Relaxed structures: SrMnSb2

In SrMnSb2, one Sb atom in 16 (8-fold site) was replaced by Cd or Sn. All runs used one cell of 32 atoms, in which the atoms and the lattice relaxed.

SrMnSb2 (P4/nmm), spin-polarized, not the ground state, relaxed in r2SCAN:
{"group": "P4/nmm", "origin": 2, "cell": {"a": 4.43, "c": 11.784}, "sites": [["Mn", "2a", 0.25, 0.75, 0], ["Sb", "2b", 0.25, 0.75, 0.5], ["Sb", "2c", 0.25, 0.25, 0.854], ["Sr", "2c", 0.25, 0.25, 0.2734]]}

Cd substituting for Sb (8-fold site) in SrMnSb2 (P4/nmm), 1 in 16, spin-polarized, not the ground state, relaxed in r2SCAN:
{"group": "I-4m2", "cell": {"a": 8.838, "c": 23.647}, "sites": [["Cd", "2a", 0, 0, 0], ["Mn", "2c", 0, 0.5, 0.25], ["Mn", "2d", 0, 0.5, 0.75], ["Mn", "4e", 0, 0, 0.2487], ["Mn", "8h", 0.2484, 0.2516, 0.75], ["Sb", "2b", 0, 0, 0.5], ["Sb", "4f", 0, 0.5, 0.0013], ["Sb", "8g", 0.2418, 0.2418, 0], ["Sb", "8i", 0, 0.2473, 0.3221], ["Sb", "8i", 0, 0.2498, 0.8238], ["Sr", "8i", 0, 0.2517, 0.6108], ["Sr", "8i", 0, 0.2615, 0.1157]]}

Cd substituting for Sb (8-fold site) in SrMnSb2 (P4/nmm), 1 in 16, spin-polarized, not the ground state, relaxed in PBEsol:
{"group": "I-4m2", "cell": {"a": 8.664, "c": 22.248}, "sites": [["Cd", "2a", 0, 0, 0], ["Mn", "2c", 0, 0.5, 0.25], ["Mn", "2d", 0, 0.5, 0.75], ["Mn", "4e", 0, 0, 0.248], ["Mn", "8h", 0.2462, 0.2537, 0.75], ["Sb", "2b", 0, 0, 0.5], ["Sb", "4f", 0, 0.5, 0.0013], ["Sb", "8g", 0.243, 0.243, 0], ["Sb", "8i", 0, 0.2469, 0.3167], ["Sb", "8i", 0, 0.2497, 0.8203], ["Sr", "8i", 0, 0.2509, 0.6166], ["Sr", "8i", 0, 0.2589, 0.121]]}

Sn substituting for Sb (8-fold site) in SrMnSb2 (P4/nmm), 1 in 16, spin-polarized, not the ground state, relaxed in r2SCAN:
{"group": "I-4m2", "cell": {"a": 8.861, "c": 23.608}, "sites": [["Mn", "2c", 0, 0.5, 0.25], ["Mn", "2d", 0, 0.5, 0.75], ["Mn", "4e", 0, 0, 0.2495], ["Mn", "8h", 0.2491, 0.2509, 0.75], ["Sb", "2b", 0, 0, 0.5], ["Sb", "4f", 0, 0.5, 0.0006], ["Sb", "8g", 0.2472, 0.2472, 0], ["Sb", "8i", 0, 0.2488, 0.3225], ["Sb", "8i", 0, 0.2499, 0.8232], ["Sn", "2a", 0, 0, 0], ["Sr", "8i", 0, 0.2502, 0.6123], ["Sr", "8i", 0, 0.2553, 0.115]]}

Sn substituting for Sb (8-fold site) in SrMnSb2 (P4/nmm), 1 in 16, spin-polarized, not the ground state, relaxed in PBEsol:
{"group": "I-4m2", "cell": {"a": 8.714, "c": 22.064}, "sites": [["Mn", "2c", 0, 0.5, 0.25], ["Mn", "2d", 0, 0.5, 0.75], ["Mn", "4e", 0, 0, 0.2492], ["Mn", "8h", 0.2483, 0.2517, 0.75], ["Sb", "2b", 0, 0, 0.5], ["Sb", "4f", 0, 0.5, 0.0007], ["Sb", "8g", 0.2482, 0.2482, 0], ["Sb", "8i", 0, 0.2486, 0.3177], ["Sb", "8i", 0, 0.2497, 0.8191], ["Sn", "2a", 0, 0, 0], ["Sr", "8i", 0, 0.25, 0.6185], ["Sr", "8i", 0, 0.2543, 0.1207]]}
